Relaxed structures: Zr3Si5C8

Biaxial strain was applied to Zr3Si5C8 in the (100) plane. Positive strain is tensile. Indices refer to the conventional cell of the ordered crystal (P-4). The atoms and the rest of the lattice relaxed, so that the only stress is the imposed one.

Zr3Si5C8 (P-4), relaxed in MS2 (VASP):
{"group": "P-4", "cell": {"a": 4.683, "c": 9.019}, "sites": [["C", "4h", 0.2041, 0.7496, 0.3697], ["C", "4h", 0.2255, 0.2817, 0.1103], ["Si", "1a", 0, 0, 0], ["Si", "1b", 0, 0, 0.5], ["Si", "1c", 0.5, 0.5, 0], ["Si", "2g", 0, 0.5, 0.2423], ["Zr", "1d", 0.5, 0.5, 0.5], ["Zr", "2g", 0, 0.5, 0.7619]]}

Zr3Si5C8 (P-4), +0.5% biaxial strain in the (100) plane, relaxed in LDA (GPAW):
{"group": "P2", "cell": {"a": 4.619, "b": 8.988, "c": 4.669, "beta": 90.02}, "sites": [["C", "2e", 0.2068, 0.63, 0.7499], ["C", "2e", 0.2266, 0.8891, 0.2795], ["C", "2e", 0.2502, 0.37, 0.2073], ["C", "2e", 0.2791, 0.1107, 0.7738], ["Si", "1a", 0, 0.5, 0], ["Si", "1a", 0, 0, 0], ["Si", "1b", 0, 0.7573, 0.5], ["Si", "1c", 0.5, 0.2426, 0], ["Si", "1d", 0.5, 0.9999, 0.5], ["Zr", "1b", 0, 0.2389, 0.5], ["Zr", "1c", 0.5, 0.761, 0], ["Zr", "1d", 0.5, 0.5003, 0.5]]}

Zr3Si5C8 (P-4), +0.5% biaxial strain in the (100) plane, relaxed in MS2 (VASP):
{"group": "P2", "cell": {"a": 4.657, "b": 9.065, "c": 4.706, "beta": 90.02}, "sites": [["C", "2e", 0.2037, 0.6302, 0.7495], ["C", "2e", 0.2261, 0.8894, 0.2816], ["C", "2e", 0.2507, 0.3698, 0.2043], ["C", "2e", 0.2812, 0.1104, 0.7743], ["Si", "1a", 0, 0, 0], ["Si", "1a", 0, 0.5, 0], ["Si", "1b", 0, 0.7577, 0.5], ["Si", "1c", 0.5, 0.2423, 0], ["Si", "1d", 0.5, 0.9999, 0.5], ["Zr", "1b", 0, 0.2384, 0.5], ["Zr", "1c", 0.5, 0.7614, 0], ["Zr", "1d", 0.5, 0.5004, 0.5]]}

Zr3Si5C8 (P-4), +1% biaxial strain in the (100) plane, relaxed in LDA (GPAW):
{"group": "P2", "cell": {"a": 4.592, "b": 9.033, "c": 4.693, "beta": 90.04}, "sites": [["C", "2e", 0.2064, 0.63, 0.7498], ["C", "2e", 0.2271, 0.8889, 0.2794], ["C", "2e", 0.2505, 0.3701, 0.2075], ["C", "2e", 0.2786, 0.1108, 0.7736], ["Si", "1a", 0, 0.5001, 0], ["Si", "1a", 0, 0, 0], ["Si", "1b", 0, 0.7574, 0.5], ["Si", "1c", 0.5, 0.2426, 0], ["Si", "1d", 0.5, 0.9999, 0.5], ["Zr", "1b", 0, 0.2393, 0.5], ["Zr", "1c", 0.5, 0.7605, 0], ["Zr", "1d", 0.5, 0.5007, 0.5]]}

Zr3Si5C8 (P-4), +1.5% biaxial strain in the (100) plane, relaxed in LDA (GPAW):
{"group": "P2", "cell": {"a": 4.565, "b": 9.077, "c": 4.716, "beta": 90.06}, "sites": [["C", "2e", 0.206, 0.6299, 0.7497], ["C", "2e", 0.2276, 0.8887, 0.2793], ["C", "2e", 0.2508, 0.3702, 0.2076], ["C", "2e", 0.2782, 0.1109, 0.7735], ["Si", "1a", 0, 0.5001, 0], ["Si", "1a", 0, 0.9999, 0], ["Si", "1b", 0, 0.7575, 0.5], ["Si", "1c", 0.5, 0.2425, 0], ["Si", "1d", 0.5, 0.9999, 0.5], ["Zr", "1b", 0, 0.2396, 0.5], ["Zr", "1c", 0.5, 0.7601, 0], ["Zr", "1d", 0.5, 0.501, 0.5]]}

Zr3Si5C8 (P-4), +1.5% biaxial strain in the (100) plane, relaxed in MS2 (VASP):
{"group": "P2", "cell": {"a": 4.604, "b": 9.156, "c": 4.753, "beta": 90.04}, "sites": [["C", "2e", 0.203, 0.6301, 0.7494], ["C", "2e", 0.2273, 0.889, 0.2815], ["C", "2e", 0.2511, 0.37, 0.2047], ["C", "2e", 0.2802, 0.1106, 0.7741], ["Si", "1a", 0, 0, 0], ["Si", "1a", 0, 0.5001, 0], ["Si", "1b", 0, 0.7578, 0.5], ["Si", "1c", 0.5, 0.2421, 0], ["Si", "1d", 0.5, 0.9998, 0.5], ["Zr", "1b", 0, 0.239, 0.5], ["Zr", "1c", 0.5, 0.7606, 0], ["Zr", "1d", 0.5, 0.501, 0.5]]}

Zr3Si5C8 (P-4), +1.5% biaxial strain in the (100) plane, other dimensions held, relaxed in LDA (GPAW):
{"group": "P2", "cell": {"a": 4.646, "b": 9.077, "c": 4.716, "beta": 90.0}, "sites": [["C", "2e", 0.2071, 0.6299, 0.7495], ["C", "2e", 0.2276, 0.8886, 0.279], ["C", "2e", 0.2506, 0.3702, 0.2078], ["C", "2e", 0.2784, 0.1113, 0.773], ["Si", "1a", 0, 0, 0], ["Si", "1a", 0, 0.5, 0], ["Si", "1b", 0, 0.7574, 0.5], ["Si", "1c", 0.5, 0.2426, 0], ["Si", "1d", 0.5, 0.9999, 0.5], ["Zr", "1b", 0, 0.2396, 0.5], ["Zr", "1c", 0.5, 0.7601, 0], ["Zr", "1d", 0.5, 0.5004, 0.5]]}

Zr3Si5C8 (P-4), +1.5% biaxial strain in the (100) plane, other dimensions held, relaxed in MS2 (VASP):
{"group": "P2", "cell": {"a": 4.683, "b": 9.156, "c": 4.753, "beta": 90.0}, "sites": [["C", "2e", 0.2042, 0.6301, 0.7492], ["C", "2e", 0.2272, 0.8888, 0.2812], ["C", "2e", 0.251, 0.37, 0.2049], ["C", "2e", 0.2806, 0.111, 0.7736], ["Si", "1a", 0, 0, 0], ["Si", "1a", 0, 0.5, 0], ["Si", "1b", 0, 0.7577, 0.5], ["Si", "1c", 0.5, 0.2423, 0], ["Si", "1d", 0.5, 0.9999, 0.5], ["Zr", "1b", 0, 0.2391, 0.5], ["Zr", "1c", 0.5, 0.7607, 0], ["Zr", "1d", 0.5, 0.5005, 0.5]]}
